Relaxed structures: CuCl2

Biaxial strain was applied to a sheet of CuCl2 in its plane. Positive strain is tensile. Only the atoms relaxed in the strained cells.

A sheet of CuCl2, spin-polarized, relaxed in PBE (VASP) (doubtful):
3
Lattice="3.3218 0 0 -1.6609 3.7817 0 0 0 15.7336" pbc="T T F"
Cl 1.661 0.754 6.496
Cu 0 0 7.867
Cl 0 3.028 9.238

A sheet of CuCl2, +0.5% biaxial strain in its plane, spin-polarized, relaxed in PBE (VASP) (doubtful):
3
Lattice="3.3387 0 0 -1.6694 3.8061 0 0 0 15.7336" pbc="T T F"
Cl 1.669 0.75 6.499
Cu 0 0 7.867
Cl 0 3.056 9.235

A sheet of CuCl2, +1% biaxial strain in its plane, spin-polarized, relaxed in PBE (VASP) (doubtful):
3
Lattice="3.3553 0 0 -1.6777 3.825 0 0 0 15.7336" pbc="T T F"
Cl 1.678 0.757 6.508
Cu 0 0 7.867
Cl 0 3.068 9.226

A sheet of CuCl2, +2% biaxial strain in its plane, spin-polarized, relaxed in PBE (VASP) (doubtful):
3
Lattice="3.3886 0 0 -1.6943 3.8629 0 0 0 15.7336" pbc="T T F"
Cl 1.694 0.76 6.519
Cu 0 0 7.867
Cl 0 3.103 9.214
